Relaxed structures from a DFT study of interstitial Si in Cu2O (Pn-3m)

They can include metastable forms and reference structures, such as a clean host or a free molecule. Learned potentials proposed many of the starting structures, and made any amorphous part.

A periodic cell (Cu80O40Si, charge -1, atomic moments summing to 0.8 μB), relaxed in r2SCAN:
121
Lattice="4.2466 8.4931 8.4931 8.4931 -4.2466 8.4931 4.2466 8.4931 -8.4931" pbc="T T T"
Cu 6.452 6.458 -4.305
Cu 4.27 8.53 -4.289
Cu 6.503 10.748 -4.161
O 5.385 5.397 -3.24
O 5.364 9.594 -3.23
Cu 6.377 4.266 -2.172
Cu 4.272 6.398 -2.165
Cu 8.423 6.496 -2.127
Cu 6.37 8.565 -2.094
Cu 8.505 10.711 -2.058
Cu 2.106 4.175 -2.025
O 7.387 7.511 -0.989
O 7.421 11.78 -1.022
O 3.054 3.082 -0.892
Cu 8.343 4.248 -0.023
Cu 6.322 6.382 -0.003
Cu 10.326 6.454 -0.035
Cu 6.363 10.665 -0.009
Cu 8.531 12.806 0.032
Cu 4.18 4.187 0.051
Cu 8.477 8.523 0.102
Cu 10.603 10.586 0.086
Cu 2.279 1.976 0.48
Si 0.766 0.25 0.836
O 11.984 5.193 1.008
O 5.282 5.281 1.042
O 5.275 9.567 0.992
O 9.645 13.87 1.03
O 5.277 1.071 1.054
O 9.279 5.35 1.09
O 9.518 9.591 1.187
Cu 6.375 4.268 2.132
Cu 4.25 6.381 2.098
Cu 10.656 8.446 2.088
Cu 6.341 8.606 2.135
Cu 10.624 12.709 2.056
Cu 8.72 15.153 2.062
Cu 4.331 2.185 2.207
Cu 8.549 2.187 2.159
Cu 2.251 4.233 2.165
Cu 10.39 4.265 2.194
Cu 8.372 6.502 2.164
Cu 13.375 6.485 2.257
Cu 8.473 10.668 2.256
Cu 2.282 0.492 2.465
O 11.789 7.318 2.992
O 11.688 11.602 3.072
O 3.302 -0.97 3.159
O 7.465 3.248 3.212
O 11.657 3.232 3.15
O 7.444 7.652 3.245
O 3.415 3.355 3.346
O 7.388 11.701 3.331
Cu 12.627 12.845 4.05
Cu 10.731 6.358 4.145
Cu 12.739 8.417 4.102
Cu 10.688 2.132 4.243
Cu 8.604 4.312 4.209
Cu 8.572 0.026 4.264
Cu 4.332 0.082 4.265
Cu 6.415 2.213 4.307
Cu 6.512 6.484 4.296
Cu 4.31 8.482 4.265
Cu 8.552 8.659 4.301
Cu 10.633 10.666 4.256
Cu 8.511 12.788 4.298
Cu 4.513 4.38 4.372
Cu 6.374 10.583 4.409
O 13.588 14.035 5.085
O 13.764 9.493 5.162
O 9.671 1.042 5.329
O 9.668 5.376 5.284
O 5.334 1.168 5.37
O 5.581 5.42 5.45
O 5.362 9.436 5.426
O 9.575 9.699 5.408
Cu 14.498 12.656 5.871
Cu 4.195 6.338 6.214
Cu 12.659 10.541 6.226
Cu 8.408 -2.207 6.333
Cu 10.663 4.255 6.346
Cu 12.779 6.387 6.329
Cu 8.58 6.48 6.286
Cu 14.823 8.476 6.3
Cu 6.365 0.031 6.38
Cu 8.56 2.045 6.394
Cu 10.625 8.545 6.392
Cu 6.548 4.253 6.475
Cu 8.462 10.693 6.488
O 15.361 11.312 6.799
Cu 5.699 8.615 7.204
O 7.454 7.51 7.278
O 11.652 11.622 7.346
O 7.344 -1.125 7.405
O 11.65 3.131 7.42
O 11.714 7.444 7.392
O 7.49 3.053 7.493
Cu 15.837 12.675 7.956
Cu 14.598 10.426 8.231
Cu 6.537 6.322 8.376
Cu 10.642 6.379 8.443
Cu 8.474 8.505 8.441
Cu 8.477 -0.116 8.46
Cu 10.612 2.031 8.474
Cu 8.526 4.206 8.491
Cu 12.717 4.218 8.454
Cu 12.738 8.471 8.532
Cu 10.593 10.598 8.454
O 9.588 0.913 9.523
O 9.579 5.321 9.508
O 13.801 9.527 9.618
Cu 8.524 2.021 10.542
Cu 10.656 4.274 10.57
Cu 8.552 6.433 10.563
Cu 12.752 6.404 10.569
Cu 10.651 8.538 10.577
Cu 14.854 8.485 10.704
O 11.756 7.517 11.641
O 11.71 3.226 11.654
Cu 10.58 2.088 12.588
Cu 10.586 6.525 12.652

A periodic cell (Cu80O40Si, charge +1, atomic moments summing to 0.9 μB), relaxed in r2SCAN:
121
Lattice="4.2466 8.4931 8.4931 8.4931 -4.2466 8.4931 4.2466 8.4931 -8.4931" pbc="T T T"
O 7.339 7.509 -5.124
Cu 4.229 8.435 -4.238
Cu 6.314 6.346 -4.148
Cu 6.407 10.545 -4.129
O 5.267 5.217 -3.159
O 5.286 9.468 -3.144
Cu 8.498 6.324 -2.198
Cu 6.38 4.191 -2.13
Cu 4.219 6.279 -2.084
Cu 6.344 8.413 -2.084
Cu 8.527 10.678 -2.003
Cu 6.363 12.659 -2.012
O 3.102 3.13 -1.092
O 7.459 7.362 -1.076
O 7.461 11.683 -0.9
Cu 2.063 2.036 -0.037
Cu 6.351 2.151 -0.022
Cu 4.222 4.15 -0.05
Cu 8.504 4.225 0.016
Cu 6.391 6.296 -0.033
Cu 10.527 6.302 -0.04
Cu 8.517 8.451 -0.041
Cu 6.315 10.609 0.061
Cu 8.598 12.732 0.1
O 1.018 0.954 1.026
O 5.245 1.102 1.008
O 5.348 5.175 0.98
O 9.613 9.514 0.979
O 9.54 5.275 1.112
O 5.158 9.58 1.058
O 9.709 13.766 1.148
Cu 8.544 10.564 2.039
Cu 6.424 4.216 2.123
Cu 10.627 4.205 2.135
Cu 12.689 6.252 2.09
Cu 8.46 6.378 2.104
Cu 10.639 8.437 2.06
Cu 6.272 8.526 2.078
Cu 6.387 12.759 2.104
Cu 2.03 0.005 2.229
Cu 4.269 2.116 2.195
Cu 8.528 2.203 2.225
Cu 2.194 3.99 2.22
Cu 4.438 6.134 2.248
Cu 10.723 12.62 2.174
Cu 8.558 14.782 2.163
O 7.355 7.447 3.104
O 11.657 7.351 3.139
O 7.488 11.657 3.07
O 11.7 3.121 3.161
O 11.791 11.481 3.159
O 7.503 3.294 3.289
O 3.3 3.12 3.392
Cu 6.376 10.678 4.139
Cu 12.727 8.376 4.231
Cu 8.43 8.484 4.172
Cu 10.619 10.547 4.211
Cu 12.83 12.627 4.161
Cu 8.513 12.676 4.199
Cu 4.212 0.101 4.34
Cu 8.49 0.185 4.326
Cu 6.426 2.231 4.327
Cu 10.621 2.166 4.299
Cu 10.627 6.345 4.276
Cu 6.428 6.373 4.291
Cu 4.362 8.399 4.331
Cu 4.377 4.21 4.42
Cu 8.551 4.334 4.381
O 9.476 9.548 5.244
O 5.289 9.692 5.226
O 13.808 13.815 5.168
O 5.305 1.194 5.332
O 9.54 1.203 5.432
O 5.451 5.312 5.443
O 13.752 9.392 5.374
O 9.627 5.365 5.464
Cu 8.407 -2.075 6.278
Cu 6.31 0.045 6.332
Cu 12.777 6.382 6.349
Cu 8.452 6.506 6.315
Cu 6.308 8.608 6.311
Cu 10.63 8.56 6.274
Cu 8.42 10.602 6.313
Cu 14.828 12.756 6.284
Cu 10.565 0.026 6.402
Cu 10.661 4.198 6.447
Cu 4.292 6.353 6.433
Cu 12.727 10.547 6.37
Cu 8.531 2.272 6.54
Cu 6.53 4.348 6.579
O 11.778 7.569 7.327
O 7.279 -1.12 7.351
O 7.318 7.509 7.374
O 11.715 11.661 7.42
O 15.835 11.652 7.365
O 11.638 3.042 7.504
O 7.594 3.353 7.693
Cu 10.419 6.681 8.166
Cu 8.38 8.601 8.417
Cu 8.427 -0.233 8.472
Cu 10.615 1.834 8.507
Cu 6.46 2.173 8.534
Cu 12.634 4.179 8.548
Cu 6.293 6.454 8.49
Cu 12.765 8.589 8.493
Cu 14.816 10.635 8.506
Cu 16.921 12.656 8.459
Cu 8.955 3.664 9.005
O 9.147 5.761 9.168
O 9.599 0.656 9.56
O 13.78 9.611 9.63
Si 10.337 5.335 10.318
Cu 12.586 6.487 10.544
Cu 8.159 6.651 10.471
Cu 8.534 1.783 10.617
Cu 10.621 3.189 10.625
Cu 10.618 8.683 10.633
O 11.703 7.661 11.71
O 11.941 2.843 11.95
Cu 10.548 6.473 12.589
Cu 10.74 1.889 12.951

A periodic cell (Cu36O18Si, charge +2), relaxed in r2SCAN:
55
Lattice="0 -4.2466 -8.4931 -8.4931 0 4.2466 -4.2466 8.4931 0" pbc="T T T"
O -3.204 1.067 -7.558
Cu -4.296 2.017 -6.447
Cu -6.341 4.178 -6.414
Cu -4.267 -2.137 -6.349
Cu -6.352 -0.066 -6.346
Cu -2.361 0.104 -6.255
O -9.486 3.123 -5.365
O -5.33 -1.119 -5.252
O -5.327 3.051 -5.342
O -1.321 -0.818 -5.072
Cu -8.401 0.06 -4.518
Cu -4.21 4.188 -4.385
Cu -10.577 2.083 -4.331
Cu -6.375 -2.21 -4.222
Cu -2.229 -2.105 -4.167
Cu -4.265 -0.012 -4.239
Cu -6.357 2.017 -4.245
Cu -8.486 4.163 -4.247
O -7.373 -3.447 -3.249
O -7.401 0.93 -3.176
O -3.192 1.075 -3.212
O -7.435 5.19 -3.174
Cu -4.271 6.305 -2.26
Si -8.572 -2.876 -2.196
Cu -8.401 -0.66 -2.203
Cu -6.079 0.039 -2.19
Cu -2.155 -0.009 -2.153
Cu -4.248 2.105 -2.157
Cu -10.459 4.066 -2.18
Cu -8.389 2.068 -2.102
Cu -6.377 4.133 -2.127
Cu -8.408 6.302 -2.089
O -5.345 7.34 -1.188
O -5.304 3.107 -1.07
O -5.16 -1.065 -1.044
O -9.437 3.108 -1.021
Cu -4.25 4.21 -0.071
Cu -10.591 6.399 -0.094
Cu -10.592 2.13 0.013
Cu -2.071 2.181 0.036
Cu -8.403 4.216 0.003
Cu -6.357 6.334 -0.047
Cu -4.131 -0.002 0.051
Cu -6.315 2.081 0.054
Cu -8.647 0.122 0.225
O -11.675 5.306 0.906
O -7.376 1.069 1.146
O -3.123 1.115 1.107
O -7.343 5.269 1.059
Cu -10.637 4.263 2.004
Cu -6.314 -0.022 2.143
Cu -8.493 2.138 2.127
Cu -8.396 6.32 2.109
O -9.605 3.216 3.102
Cu -12.617 8.261 4.055

A periodic cell (Cu80O40Si, charge +2), relaxed in r2SCAN:
121
Lattice="4.2466 8.4931 8.4931 8.4931 -4.2466 8.4931 4.2466 8.4931 -8.4931" pbc="T T T"
Cu 4.246 8.471 -4.411
Cu 6.41 6.307 -4.255
Cu 6.356 10.638 -4.339
O 5.253 9.571 -3.325
O 5.304 5.275 -3.226
Cu 4.263 6.34 -2.173
Cu 8.465 6.395 -2.153
Cu 6.316 8.526 -2.242
Cu 8.495 10.605 -2.185
Cu 6.374 4.266 -2.124
Cu 6.388 12.74 -2.129
O 7.364 7.471 -1.158
O 7.425 11.632 -1.11
O 3.139 3.22 -0.997
Cu 4.277 8.464 -0.051
Cu 8.445 8.509 -0.108
Cu 2.15 2.023 -0.019
Cu 4.273 4.253 0.018
Cu 8.525 4.308 0.013
Cu 6.374 6.398 -0.048
Cu 6.354 10.594 -0.046
Cu 8.512 12.66 -0.047
Cu 10.686 6.404 0.055
O 1.127 0.823 0.993
O 5.336 1.02 1.002
O 5.377 5.307 1.037
O 5.321 9.519 1.019
O 9.479 9.586 0.95
O 9.61 13.681 1.014
O 9.602 5.338 1.094
Cu 2.298 -0.2 2.03
Cu 2.392 4.338 2.028
Si 12.69 5.692 2.044
Cu 4.31 2.069 2.098
Cu 8.528 2.061 2.067
Cu 6.446 4.243 2.075
Cu 10.695 4.207 2.065
Cu 4.288 6.329 2.099
Cu 8.488 6.381 2.124
Cu 12.794 7.916 2.083
Cu 6.374 8.481 2.107
Cu 8.439 10.624 2.056
Cu 6.37 12.667 2.117
Cu 10.669 12.669 2.122
Cu 8.502 14.663 2.089
Cu 10.346 8.655 2.263
O 11.704 3.04 3.099
O 7.482 3.142 3.106
O 3.265 3.156 3.143
O 3.291 -1.167 3.218
O 7.435 7.445 3.189
O 7.416 11.625 3.204
O 11.725 11.643 3.214
O 11.38 7.746 3.471
Cu 8.498 -0.054 4.187
Cu 4.31 -0.029 4.23
Cu 10.639 2.034 4.203
Cu 6.408 2.111 4.18
Cu 4.31 4.205 4.237
Cu 8.498 4.182 4.209
Cu 6.393 6.362 4.243
Cu 4.264 8.457 4.227
Cu 8.485 12.697 4.232
Cu 8.442 8.539 4.279
Cu 6.361 10.563 4.266
Cu 10.603 10.669 4.309
Cu 12.77 12.74 4.254
Cu 10.49 6.436 4.362
Cu 12.568 8.673 4.51
O 9.544 1.004 5.258
O 5.342 1.081 5.26
O 9.527 5.209 5.314
O 5.359 5.274 5.301
O 5.298 9.504 5.323
O 9.49 9.618 5.346
O 13.802 13.839 5.307
O 13.857 9.637 5.372
Cu 8.463 -2.155 6.327
Cu 6.36 -0.018 6.329
Cu 8.513 2.066 6.346
Cu 4.231 6.301 6.322
Cu 12.72 6.357 6.297
Cu 14.831 12.728 6.331
Cu 10.586 -0.018 6.371
Cu 6.422 4.213 6.358
Cu 10.622 4.178 6.351
Cu 8.477 6.298 6.365
Cu 6.347 8.439 6.383
Cu 10.556 8.529 6.383
Cu 8.433 10.658 6.415
Cu 12.767 10.695 6.416
O 15.851 11.592 7.347
O 7.438 -1.068 7.391
O 7.488 3.149 7.415
O 11.717 3.147 7.391
O 7.432 7.385 7.422
O 11.664 7.425 7.359
O 11.683 11.744 7.467
Cu 8.576 0.107 8.247
Cu 4.34 8.28 8.321
Cu 6.368 2.117 8.434
Cu 10.642 6.341 8.429
Cu 14.828 10.544 8.449
Cu 10.665 2.087 8.463
Cu 8.547 4.199 8.479
Cu 6.384 6.298 8.464
Cu 8.503 8.444 8.47
Cu 12.723 8.448 8.453
Cu 10.621 10.63 8.467
O 9.583 1.031 9.54
O 9.622 5.264 9.509
O 13.816 9.465 9.526
Cu 8.56 2.155 10.605
Cu 10.669 4.204 10.576
Cu 8.583 6.282 10.622
Cu 12.742 6.324 10.561
Cu 10.646 8.453 10.553
O 11.722 3.148 11.641
O 11.688 7.384 11.62
Cu 10.663 2.134 12.738
Cu 10.638 6.36 12.719

A periodic cell (Cu80O40Si, charge +2), relaxed in r2SCAN:
121
Lattice="4.2466 8.4931 8.4931 8.4931 -4.2466 8.4931 4.2466 8.4931 -8.4931" pbc="T T T"
Cu 4.247 8.396 -4.299
Cu 6.362 6.224 -4.185
Cu 6.439 10.468 -4.209
O 5.311 9.419 -3.205
O 5.202 5.305 -3.074
Cu 8.512 6.383 -2.179
Cu 6.41 8.425 -2.111
Cu 8.477 10.678 -2.144
Cu 6.298 4.261 -2.022
Cu 4.111 6.365 -2.017
O 7.511 11.812 -1.053
O 7.513 7.426 -1.029
O 3.024 3.308 -0.856
Cu 10.688 6.464 -0.052
Cu 8.597 8.592 -0.084
Cu 6.453 10.671 -0.064
Cu 6.384 2.132 0.046
Cu 8.536 4.318 0.014
Cu 6.42 6.386 0.029
Cu 8.481 16.954 -0.002
Cu 2.06 2.092 0.136
Cu 4.177 4.331 0.145
Cu 8.593 12.778 0.089
O 5.349 9.566 0.917
O 5.33 0.969 1.007
O 9.669 5.37 1.018
O 9.648 9.689 0.952
O 1.103 0.889 1.139
O 5.334 5.366 1.118
O 9.752 13.655 1.23
Cu 6.392 8.508 2.004
Cu 10.707 8.584 2.005
Cu 8.528 2.125 2.144
Cu 10.686 4.245 2.068
Cu 6.396 4.266 2.147
Cu 12.77 6.254 2.135
Cu 8.55 6.388 2.062
Cu 8.51 10.603 2.073
Cu 2.175 -0.181 2.187
Cu 4.329 1.992 2.152
Cu 2.208 4.08 2.245
Cu 4.229 6.411 2.158
Cu 6.443 12.716 2.156
Cu 8.591 14.748 2.165
Si 12.55 10.328 2.458
Cu 10.57 12.551 2.503
O 11.69 3.102 3.112
O 7.421 7.423 3.075
O 11.715 7.442 3.082
O 7.45 3.184 3.194
O 7.463 11.602 3.219
O 3.238 -1.248 3.253
O 3.303 3.029 3.268
O 11.524 11.256 3.609
Cu 8.531 0.016 4.249
Cu 6.362 2.131 4.249
Cu 10.606 2.132 4.242
Cu 8.534 4.278 4.2
Cu 6.342 6.411 4.18
Cu 10.657 6.401 4.165
Cu 12.729 8.527 4.185
Cu 4.26 -0.084 4.263
Cu 4.265 4.229 4.277
Cu 8.316 8.43 4.318
Cu 6.338 10.584 4.264
Cu 12.612 12.626 4.318
Cu 8.478 12.676 4.322
Cu 10.295 10.468 4.709
O 13.743 13.83 5.146
O 9.605 5.357 5.245
O 5.257 1.077 5.287
O 9.533 1.118 5.338
O 5.243 5.422 5.277
O 5.235 9.556 5.319
O 13.733 9.578 5.325
O 9.175 9.373 5.641
Cu 6.371 0.05 6.326
Cu 8.369 2.142 6.328
Cu 6.221 4.268 6.331
Cu 8.47 6.428 6.254
Cu 12.827 6.356 6.283
Cu 4.167 6.466 6.337
Cu 14.794 12.821 6.28
Cu 8.479 -2.055 6.367
Cu 10.572 4.242 6.368
Cu 6.256 8.463 6.404
Cu 14.883 8.57 6.369
Cu 10.509 0.096 6.506
Cu 10.522 8.44 6.484
Cu 12.732 10.63 6.476
Cu 8.238 10.626 6.608
O 11.862 7.511 7.329
O 7.495 -0.913 7.423
O 7.246 3.155 7.359
O 7.361 7.37 7.41
O 15.834 11.775 7.386
O 11.494 3.147 7.545
O 11.674 11.734 7.506
Cu 8.458 4.529 7.864
Cu 10.768 6.427 8.341
Cu 12.677 4.244 8.458
Cu 8.438 8.419 8.49
Cu 12.878 8.542 8.469
Cu 14.863 10.664 8.489
Cu 8.566 0.032 8.594
Cu 6.43 6.256 8.551
Cu 10.503 2.101 8.736
Cu 6.987 2.321 9.101
O 9.59 5.396 9.32
O 13.89 9.573 9.608
O 9.501 0.987 9.926
Cu 8.716 3.816 10.074
Cu 10.93 4.56 10.483
Cu 8.579 6.406 10.525
Cu 12.818 6.378 10.523
Cu 10.682 8.464 10.578
O 11.591 3.233 11.643
O 11.781 7.428 11.633
Cu 10.635 6.383 12.63
Cu 10.47 2.185 12.687
Cu 12.661 4.26 12.738

A periodic cell (Cu36O18Si, charge +2), relaxed in r2SCAN:
55
Lattice="0 -4.2466 -8.4931 -8.4931 0 4.2466 -4.2466 8.4931 0" pbc="T T T"
O -3.192 1.143 -7.564
O -2.957 -2.771 -7.134
Cu -4.296 2.102 -6.476
Cu -2.202 0.127 -6.391
Cu -4.329 -1.927 -6.3
Cu -6.302 4.455 -6.174
O -5.59 -0.99 -5.368
O -5.397 3.071 -5.4
O -1.192 -1.004 -5.338
O -9.518 3.343 -5.299
Cu -8.477 -4.206 -4.264
Cu -4.436 -0.051 -4.293
Cu -6.451 2.128 -4.261
Cu -10.577 2.239 -4.283
Cu -4.347 4.053 -4.276
Cu -6.515 -2.082 -4.235
Cu -2.114 -2.128 -4.205
Cu -8.489 0.208 -4.24
Cu -2.257 2.044 -4.231
Cu -8.43 4.308 -4.171
O -3.26 0.871 -3.233
O -7.488 -3.163 -3.123
O -7.508 1.229 -3.085
O -7.305 5.264 -3.068
Cu -2.061 -0.173 -2.318
Cu -6.572 -0.064 -2.203
Cu -8.557 -2.066 -2.091
Cu -6.265 4.123 -2.059
Cu -10.688 4.242 -2.08
Cu -8.546 6.25 -2.144
Cu -4.244 6.234 -2.15
Cu -4.184 1.915 -2.033
Cu -8.607 2.23 -2.027
O -5.529 -1.22 -1.173
O -5.181 7.438 -1.149
O -5.245 3.011 -0.997
O -9.694 3.207 -0.937
Cu -10.867 6.147 -0.161
Cu -2.865 0.213 -0.124
Cu -6.283 6.353 -0.129
Cu -8.666 0.037 -0.005
Cu -6.378 1.971 0.018
Cu -4.262 4.248 -0.045
Cu -8.565 4.3 0.006
Si -5.012 -0.183 0.066
Cu -1.984 2.512 0.203
O -7.506 5.48 0.928
O -11.792 5.113 1.022
O -7.589 1.044 1.074
Cu -8.515 6.58 2.009
Cu -6.434 0.057 2.13
Cu -8.53 2.19 2.127
Cu -10.624 4.227 2.09
Cu -6.547 4.391 2.055
O -9.466 3.35 3.177

A periodic cell (Cu80O40Si, charge +2), relaxed in r2SCAN:
121
Lattice="4.2466 8.4931 8.4931 8.4931 -4.2466 8.4931 4.2466 8.4931 -8.4931" pbc="T T T"
Cu 6.325 6.342 -4.28
Cu 6.379 10.534 -4.18
Cu 4.35 8.442 -4.134
O 5.242 5.272 -3.258
O 5.437 9.444 -3.038
Cu 6.192 4.068 -2.269
Cu 8.549 10.506 -2.168
Cu 4.245 6.325 -2.137
Cu 6.464 12.667 -2.11
Cu 8.65 6.176 -1.98
Cu 6.504 8.336 -2.024
O 3.093 3.09 -1.107
O 7.511 11.562 -1.09
O 7.559 7.255 -0.957
Cu 2.039 2.073 0.006
Cu 4.075 4.192 -0.025
Cu 10.014 4.385 -0.047
Cu 6.405 6.182 0.009
Cu 4.244 8.466 0.005
Cu 8.537 8.463 0.038
Cu 6.386 10.586 -0.027
Cu 10.61 10.632 0.036
Cu 8.503 12.692 -0.041
Si 7.819 4.096 0.073
Cu 10.837 6.74 0.196
O 5.169 5.234 1.018
O 5.244 9.612 1.022
O 9.502 13.81 1.011
O 5.198 0.919 1.119
O 0.971 1.079 1.124
O 9.534 9.592 1.101
O 9.901 5.713 1.39
Cu 8.491 2.299 1.977
Cu 2.068 -0.002 2.137
Cu 4.143 2.024 2.133
Cu 6.318 4.218 2.062
Cu 4.19 6.358 2.087
Cu 6.279 8.571 2.112
Cu 8.421 10.671 2.085
Cu 10.545 12.762 2.103
Cu 8.502 14.876 2.118
Cu 12.766 6.475 2.222
Cu 10.636 8.612 2.213
Cu 8.569 6.583 2.261
Cu 10.82 4.49 2.394
O 7.305 11.735 3.088
O 3.14 -1.084 3.174
O 3.098 3.112 3.169
O 7.452 3.256 3.164
O 7.314 7.523 3.194
O 11.586 11.723 3.206
O 11.763 3.185 3.256
O 11.708 7.557 3.287
Cu 4.255 -0.059 4.204
Cu 6.423 2.118 4.187
Cu 4.249 4.127 4.159
Cu 6.349 6.327 4.182
Cu 4.259 8.497 4.222
Cu 6.317 10.638 4.184
Cu 12.719 12.713 4.249
Cu 8.386 12.754 4.166
Cu 8.485 0.028 4.25
Cu 10.651 2.134 4.257
Cu 8.532 4.262 4.265
Cu 10.7 6.421 4.331
Cu 8.428 8.526 4.267
Cu 12.823 8.548 4.336
Cu 10.578 10.618 4.269
O 5.352 1.013 5.204
O 5.4 5.121 5.173
O 9.563 1.087 5.285
O 9.647 5.279 5.318
O 5.328 9.543 5.285
O 9.567 9.509 5.329
O 13.869 13.661 5.322
O 13.921 9.566 5.395
Cu 15.052 12.564 6.207
Cu 8.551 -2.106 6.344
Cu 6.427 0.015 6.294
Cu 10.584 -0.035 6.327
Cu 6.449 4.146 6.317
Cu 4.398 6.209 6.258
Cu 8.546 6.319 6.348
Cu 6.39 8.461 6.316
Cu 8.518 2.129 6.376
Cu 10.671 4.209 6.405
Cu 12.814 6.291 6.428
Cu 10.633 8.438 6.38
Cu 8.461 10.539 6.374
Cu 12.67 10.505 6.351
O 16.138 11.565 7.329
O 7.555 -0.95 7.362
O 7.416 7.353 7.354
O 11.706 7.372 7.426
O 11.48 11.529 7.384
O 11.712 3.118 7.459
O 7.466 3.156 7.473
Cu 6.35 6.323 8.431
Cu 10.409 10.369 8.392
Cu 14.993 10.531 8.355
Cu 8.56 0.097 8.489
Cu 8.507 4.243 8.517
Cu 10.628 6.343 8.503
Cu 8.417 8.382 8.492
Cu 4.288 8.458 8.484
Cu 12.74 8.484 8.454
Cu 10.633 2.122 8.557
O 13.759 9.672 9.423
O 9.539 1.132 9.642
O 9.548 5.316 9.575
Cu 14.776 8.596 10.526
Cu 10.558 -0.011 10.648
Cu 10.596 4.244 10.626
Cu 8.461 6.35 10.627
Cu 12.706 6.41 10.618
Cu 8.441 2.178 10.673
Cu 10.557 8.413 10.671
O 11.678 3.192 11.669
O 11.666 7.425 11.737
Cu 10.673 2.106 12.749
Cu 10.623 6.321 12.779

A periodic cell (Cu36O18Si), relaxed in r2SCAN:
55
Lattice="0 -4.2466 -8.4931 -8.4931 0 4.2466 -4.2466 8.4931 0" pbc="T T T"
O -3.166 0.934 -7.635
Cu -4.541 1.722 -6.728
Cu -4.068 -2.22 -6.362
Cu -2.161 0.049 -6.37
Cu -5.759 4.832 -6.075
O -5.927 2.521 -5.791
O -5.106 -0.973 -5.49
O -1.024 -0.794 -5.201
O -9.34 3.134 -5.226
Si -4.794 3.154 -4.692
Cu -4.101 5.219 -4.498
Cu -6.169 -1.973 -4.38
Cu -6.814 1.682 -4.356
Cu -10.543 2.085 -4.299
Cu -2.562 2.085 -4.256
Cu -8.737 -0.077 -4.222
Cu -4.074 -0.139 -4.189
Cu -8.405 -4.106 -4.117
Cu -2.028 -1.977 -4.141
Cu -8.386 4.266 -4.136
O -7.331 -2.845 -3.28
O -7.271 5.309 -3.113
O -7.753 0.916 -2.984
O -3.092 0.817 -2.94
Cu -4.672 2.055 -2.787
Cu -8.407 -1.74 -2.186
Cu -4.096 -2.077 -2.113
Cu -6.399 0.055 -2.076
Cu -8.806 2.109 -2.056
Cu -6.283 4.097 -2.135
Cu -10.762 4.445 -2.143
Cu -1.989 -0.129 -1.855
Cu -4.086 6.518 -1.93
O -5.139 -0.909 -1.148
O -5.268 2.912 -1.142
O -9.966 3.16 -1.094
O -5.187 7.348 -0.719
Cu -4.23 4.057 -0.163
Cu -8.766 4.095 -0.077
Cu -6.436 6.157 -0.046
Cu -4.024 -0.141 0.107
Cu -6.313 2.033 0.058
Cu -2.086 1.972 0.11
Cu -10.365 6.608 0.059
Cu -8.422 0.149 0.166
O -7.589 5.072 0.925
O -11.441 5.632 1.185
O -2.982 0.831 1.256
O -7.289 1.07 1.274
Cu -6.408 4.054 1.934
Cu -10.581 4.325 2.132
Cu -8.527 6.188 2.09
Cu -8.486 2.081 2.225
Cu -6.153 0.001 2.253
O -9.72 3.071 3.15

A periodic cell (Cu36O18Si, charge -1, atomic moments summing to 0.8 μB), relaxed in r2SCAN:
55
Lattice="0 -4.2466 -8.4931 -8.4931 0 4.2466 -4.2466 8.4931 0" pbc="T T T"
O -3.01 1.075 -7.442
Cu -4.055 2.153 -6.374
Cu -2.02 -0.011 -6.331
Cu -6.219 4.274 -6.274
Cu -4.118 -2.163 -6.12
Cu -6.138 -0.063 -6.059
O -9.52 3.32 -5.382
O -5.087 3.205 -5.262
O -1.123 -1.122 -5.17
O -5.167 -1.163 -4.987
Cu -8.709 0.153 -4.496
Cu -6.475 -2.265 -4.284
Cu -10.583 2.226 -4.329
Cu -6.345 2.273 -4.302
Cu -3.981 4.337 -4.307
Cu -8.6 4.385 -4.163
Cu -2.203 -2.149 -4.095
Cu -4.233 -0.104 -3.72
O -7.825 1.484 -3.557
O -7.638 -3.302 -3.288
O -2.963 1.267 -3.201
O -7.502 5.312 -2.993
Cu -8.634 2.506 -2.256
Cu -4.051 6.381 -2.272
Cu -2.011 0.053 -2.164
Cu -7.588 0.167 -2.246
Cu -10.663 4.31 -2.198
Cu -8.69 -2.236 -2.145
Cu -4.362 1.991 -2.103
Cu -6.351 4.269 -2.007
O -6.634 -1.361 -1.625
Si -5.303 -0.321 -1.601
Cu -7.979 6.526 -1.58
O -5.297 7.245 -1.228
O -5.265 3.252 -0.96
O -9.449 3.561 -0.995
Cu -6.085 1.491 -0.455
Cu -4.315 8.328 -0.134
Cu -10.439 2.367 0.009
Cu -8.62 0.101 0.088
Cu -2.132 2.091 0.073
Cu -4.155 4.274 0.053
Cu -8.29 4.467 0.14
Cu -6.117 6.277 0.149
Cu -9.892 6.47 0.149
Cu -3.935 -0.37 0.228
O -11.381 5.473 0.891
O -7.387 1.19 0.952
O -3.135 1.056 1.211
O -7.116 5.264 1.358
Cu -6.327 0.102 2
Cu -10.542 4.304 2.034
Cu -8.473 2.146 2.067
Cu -8.347 6.438 2.178
O -9.658 3.095 3.119
